Relaxed structures: Hf4CuGa

One point defect at a time was put into Hf4CuGa: Cu vacancy; Hf vacancy; B interstitial. The perfect cell has 24 atoms. Its lattice was held, and the atoms relaxed.

Hf4CuGa (P4/mcc), relaxed in PBEsol:
{"group": "P4/mcc", "cell": {"a": 6.601, "c": 5.108}, "sites": [["Cu", "2a", 0, 0, 0.25], ["Ga", "2c", 0.5, 0.5, 0.25], ["Hf", "8m", 0.1512, 0.3407, 0]]}

A neutral Cu vacancy in Hf4CuGa (P4/mcc), 24-atom cell, relaxed in r2SCAN:
{"group": "I422", "cell": {"a": 9.343, "c": 10.487}, "sites": [["Cu", "2b", 0, 0, 0.5], ["Cu", "4e", 0, 0, 0.2576], ["Ga", "4c", 0, 0.5, 0], ["Ga", "4d", 0, 0.5, 0.25], ["Hf", "16k", 0.0893, 0.2429, 0.1276], ["Hf", "16k", 0.0978, 0.249, 0.6237]]}

A neutral Cu vacancy in Hf4CuGa (P4/mcc), 24-atom cell, relaxed in PBEsol:
{"group": "I422", "cell": {"a": 9.335, "c": 10.216}, "sites": [["Cu", "2b", 0, 0, 0.5], ["Cu", "4e", 0, 0, 0.2571], ["Ga", "4c", 0, 0.5, 0], ["Ga", "4d", 0, 0.5, 0.25], ["Hf", "16k", 0.0902, 0.2422, 0.1275], ["Hf", "16k", 0.0992, 0.2488, 0.6232]]}

A neutral Hf vacancy in Hf4CuGa (P4/mcc), 24-atom cell, relaxed in r2SCAN:
23
Lattice="6.6067 0 5.2435 0 6.6067 5.2435 -6.6067 0 5.2435" pbc="T T T"
Cu -0.041 0.157 1.245
Hf 2.141 1.071 2.565
Hf -1.066 2.243 2.811
Hf -2.248 1.027 5.243
Hf 4.307 1.013 5.243
Hf 1.051 2.278 5.243
Hf -1.118 4.411 5.243
Ga -3.475 3.348 6.522
Ga 3.407 3.338 6.526
Hf -1.066 2.243 7.675
Hf 0.996 4.441 7.675
Hf 2.141 1.071 7.922
Hf -2.216 5.611 7.914
Hf -5.611 4.441 8.056
Cu -0.041 0.157 9.242
Ga -3.2 3.338 9.205
Ga 3.132 3.348 9.208
Cu -0.02 6.524 9.221
Hf -0.284 3.521 10.487
Hf -4.369 5.638 10.487
Hf 2.214 5.672 10.487
Cu -0.02 6.524 11.753
Hf -2.216 5.611 13.06

A neutral Hf vacancy in Hf4CuGa (P4/mcc), 24-atom cell, relaxed in PBEsol:
23
Lattice="6.6009 0 5.1079 0 6.6009 5.1079 -6.6009 0 5.1079" pbc="T T T"
Cu -0.038 0.15 1.22
Hf 2.15 1.054 2.502
Hf -1.051 2.244 2.742
Hf -2.261 1.022 5.108
Hf 4.299 1.009 5.108
Hf 1.055 2.265 5.108
Hf -1.118 4.414 5.108
Ga -3.471 3.345 6.365
Ga 3.405 3.335 6.368
Hf -1.051 2.244 7.473
Hf 0.988 4.433 7.468
Hf 2.15 1.054 7.713
Hf -2.23 5.624 7.698
Hf -5.613 4.433 7.856
Cu -0.038 0.15 8.996
Ga -3.196 3.335 8.955
Ga 3.13 3.345 8.959
Cu -0.026 6.52 8.975
Hf -0.301 3.528 10.216
Hf -4.346 5.64 10.216
Hf 2.216 5.671 10.216
Cu -0.026 6.52 11.456
Hf -2.23 5.624 12.733

A neutral B interstitial in Hf4CuGa (P4/mcc), 24-atom cell, relaxed in r2SCAN:
25
Lattice="6.6067 0 5.2435 0 6.6067 5.2435 -6.6067 0 5.2435" pbc="T T T"
Hf 2.277 0.98 2.599
Hf -0.999 2.215 2.599
Hf 4.4 1.014 5.168
Hf 0.987 2.14 5.183
Hf -2.207 1.014 5.274
Hf -0.992 4.356 5.352
Ga 3.416 3.263 6.432
Ga -3.355 3.305 6.544
Cu -0.056 6.491 6.635
Hf 2.139 1.136 7.843
Hf -0.979 2.282 7.843
Hf 1.358 4.231 7.843
B -0.798 4.673 7.843
Hf -2.66 5.772 7.843
Cu -0.056 6.491 9.05
Ga -3.355 3.305 9.141
Ga 3.416 3.263 9.253
Hf -0.992 4.356 10.333
Hf 2.224 5.623 10.418
Hf 0.987 2.14 10.502
Hf -4.383 5.623 10.511
Cu -0.024 6.56 11.759
Hf 0.972 4.337 13.086
Hf -2.223 5.554 13.086
Cu -0.024 6.56 14.413

A neutral B interstitial in Hf4CuGa (P4/mcc), 24-atom cell, relaxed in PBEsol:
25
Lattice="6.6009 0 5.1079 0 6.6009 5.1079 -6.6009 0 5.1079" pbc="T T T"
Hf 2.273 0.973 2.532
Hf -0.977 2.203 2.532
Hf 4.386 1 5.033
Hf 0.984 2.153 5.043
Hf -2.215 1 5.139
Hf -0.98 4.337 5.184
Ga 3.42 3.252 6.286
Ga -3.345 3.307 6.373
Cu -0.061 6.482 6.448
Hf 2.127 1.132 7.64
Hf -0.976 2.294 7.64
Hf 1.346 4.215 7.64
B -0.792 4.691 7.64
Hf -2.664 5.769 7.64
Cu -0.061 6.482 8.832
Ga -3.345 3.307 8.907
Ga 3.42 3.252 8.994
Hf -0.98 4.337 10.095
Hf 2.223 5.622 10.142
Hf 0.984 2.153 10.236
Hf -4.378 5.622 10.246
Cu -0.028 6.56 11.459
Hf 0.969 4.336 12.748
Hf -2.232 5.562 12.748
Cu -0.028 6.56 14.036
